Relaxed structures: Y2IrNiAl

Films of Y2IrNiAl with (100) faces were cut to different thicknesses. Each has the bulk's composition, and bare surfaces. Indices refer to the conventional cell of the ordered crystal (Imm2). The in-plane lattice was held at the bulk's, and all atoms relaxed.

The (100) surface of Y2IrNiAl (Imm2), 4.1 Å film, relaxed in r2SCAN:
10
Lattice="5.5403 0 0 0 8.4638 0 0 0 15.0628" pbc="T T F"
Al 5.49 0 6.178
Y 2.791 2.032 6.4
Y 2.791 6.432 6.4
Ni 1.252 4.232 7.111
Ir 4.377 4.232 7.182
Ir 1.607 0 7.881
Ni 4.022 0 7.952
Y 0.021 2.2 8.662
Y 0.021 6.264 8.662
Al 2.72 4.232 8.885

The (100) surface of Y2IrNiAl (Imm2), 4.1 Å film, relaxed in PBEsol:
10
Lattice="5.4835 0 0 0 8.383 0 0 0 15.0628" pbc="T T F"
Al 5.433 0 6.17
Y 2.76 1.987 6.414
Y 2.76 6.396 6.414
Ni 1.256 4.191 7.083
Ir 4.32 4.191 7.152
Ir 1.578 0 7.911
Ni 3.998 0 7.98
Y 0.018 2.204 8.649
Y 0.018 6.179 8.649
Al 2.692 4.191 8.893

The (100) surface of Y2IrNiAl (Imm2), 6.2 Å film, relaxed in r2SCAN:
15
Lattice="5.5403 0 0 0 8.4638 0 0 0 17.1256" pbc="T T F"
Y 2.769 1.882 6.448
Y 2.769 6.582 6.448
Al 0.002 0 6.629
Ni 1.281 4.232 6.684
Ir 4.335 4.232 6.653
Ir 1.6 0 8.563
Ni 4.067 0 8.563
Y 5.512 2.539 8.563
Al 2.792 4.232 8.563
Y 5.512 5.925 8.563
Ni 1.281 4.232 10.441
Al 0.002 0 10.497
Ir 4.335 4.232 10.473
Y 2.769 1.882 10.677
Y 2.769 6.582 10.677

The (100) surface of Y2IrNiAl (Imm2), 6.2 Å film, relaxed in PBEsol:
15
Lattice="5.4835 0 0 0 8.383 0 0 0 17.1256" pbc="T T F"
Y 2.739 1.846 6.469
Y 2.739 6.537 6.469
Al 0.001 0 6.614
Ni 1.276 4.191 6.682
Ir 4.286 4.191 6.655
Ir 1.586 0 8.563
Ni 4.04 0 8.563
Y 5.453 2.516 8.563
Al 2.754 4.191 8.563
Y 5.453 5.867 8.563
Ni 1.276 4.191 10.443
Al 0.001 0 10.512
Ir 4.286 4.191 10.47
Y 2.739 1.846 10.656
Y 2.739 6.537 10.656

The (100) surface of Y2IrNiAl (Imm2), 8.3 Å film, relaxed in r2SCAN:
20
Lattice="5.5403 0 0 0 8.4638 0 0 0 19.1885" pbc="T T F"
Y 2.777 1.871 6.423
Y 2.777 6.592 6.423
Al 5.509 0 6.483
Ir 4.317 4.232 6.749
Ni 1.289 4.232 6.772
Ir 1.576 0 8.375
Ni 4.077 0 8.444
Y 5.526 2.522 8.574
Y 5.526 5.942 8.574
Al 2.797 4.232 8.69
Al 0.026 0 10.499
Y 2.756 1.71 10.614
Y 2.756 6.754 10.614
Ni 1.307 4.232 10.745
Ir 4.346 4.232 10.814
Ir 1.547 0 12.439
Ni 4.059 0 12.416
Al 2.739 4.232 12.706
Y 0.007 2.36 12.766
Y 0.007 6.103 12.766

The (100) surface of Y2IrNiAl (Imm2), 8.3 Å film, relaxed in PBEsol:
20
Lattice="5.4835 0 0 0 8.383 0 0 0 19.1885" pbc="T T F"
Y 2.745 1.845 6.449
Y 2.745 6.537 6.449
Al 5.45 0 6.477
Ni 1.284 4.191 6.776
Ir 4.27 4.191 6.754
Ir 1.563 0 8.384
Ni 4.044 0 8.453
Y 5.469 2.497 8.578
Y 5.469 5.886 8.578
Al 2.762 4.191 8.697
Al 0.02 0 10.491
Y 2.728 1.694 10.611
Y 2.728 6.689 10.611
Ni 1.302 4.191 10.736
Ir 4.305 4.191 10.804
Ir 1.528 0 12.435
Ni 4.026 0 12.413
Y 0.004 2.346 12.74
Al 2.708 4.191 12.712
Y 0.004 6.037 12.74
